Magnetic moments of CrRh6B3 (Cm)

The starting structure is that of Rh6CoB3 (Cm), with Co replaced by Cr.

VASP relaxed the atoms and the lattice in PBE, with PBE PAW potentials (B, Cr_pv, Rh_pv), a 520 eV cutoff, Gaussian smearing of 0.1 eV and 4×4×6 k-points along the computed cell's own vectors. The spins are collinear and spin–orbit coupling is left out, so no moment has an orbital part. An atom's moment is the part within a sphere round it, so the atoms' moments needn't add up to the cell's. In a test, such moments on V to Ni lay typically 0.2 to 0.4 μB from measured ordered moments. In a test, a search of spin orders like the one below ended with antiparallel spins for three in four known antiferromagnets, and with parallel ones for seven in eight ferromagnets.

Computing times, on virtual CPUs of a shared Intel Xeon server
Method | k-points | Work | Runs | Total CPU time
PBE (VASP) | 4×4×6 | 1 cell of 20 atoms, relaxed | 7 | 6.8 h
A total includes any relaxation, mostly from another method's geometry, and further runs for band edges, spin states, other properties or references, whose cells and meshes can differ.

The PBE formation energy is against the pure elements, each relaxed by the same method, and has no fitted corrections. In a test on known compounds, such values lay typically 0.05 eV per atom from measured enthalpies, and over 0.18 in one case of ten. It doesn't show whether the crystal is stable against other compounds.

The crystal is monoclinic (Cm). Its 20-atom cell in JSON:
{"lattice_angstrom": [[6.4827, -3.7445, 0.01], [6.4827, 3.7445, 0.01], [-0.0045, 0.0, 4.7822]], "species": ["B", "B", "B", "B", "B", "B", "Cr", "Cr", "Rh", "Rh", "Rh", "Rh", "Rh", "Rh", "Rh", "Rh", "Rh", "Rh", "Rh", "Rh"], "fractional": [[0.1821, 0.1821, 0.2767], [0.6309, 0.186, 0.274], [0.186, 0.6309, 0.274], [0.8108, 0.8108, 0.7576], [0.3803, 0.8121, 0.7577], [0.8121, 0.3803, 0.7577], [0.093, 0.4488, 0.9857], [0.4488, 0.093, 0.9857], [0.8723, 0.8723, 0.1633], [0.2542, 0.8773, 0.1635], [0.8773, 0.2542, 0.1635], [0.1285, 0.1285, 0.6862], [0.7477, 0.1249, 0.679], [0.1249, 0.7477, 0.679], [0.3315, 0.3315, 0.4973], [0.6683, 0.6683, 0.9845], [0.5427, 0.5427, 0.5086], [0.9217, 0.5409, 0.4928], [0.5409, 0.9217, 0.4928], [0.446, 0.446, 0.0133]]}

Spin moments in μB, in the same order of atoms:
PBE: 0.00 0.01 −0.01 0.00 0.01 −0.01 2.03 −2.03 0.00 −0.06 0.06 0.00 0.05 −0.05 0.00 0.00 0.00 −0.12 0.12 0.00

Net spin moment of the 20-atom cell: PBE gives 0.00 μB
Formation energy: PBE gives −0.270 eV/atom
Volume: PBE gives 11.61 Å³ per atom

In PBE the state given has antiparallel spins that cancel, and no gap or one of under 0.1 eV. Its spins started with sizes of 3 μB on Cr. The crystal was first relaxed from a start with parallel spins, and one other pattern of signs was then tried at that geometry. That lay 64 meV per atom of Cr below the first state, so it was relaxed in its turn and is the one given. The first had parallel spins, with a net moment of 2.42 μB for this cell. An order that wasn't tried may lie lower. The relaxation kept the symmetry of the atoms and their starting spins. Any distortions of under 0.02 Å were then averaged out.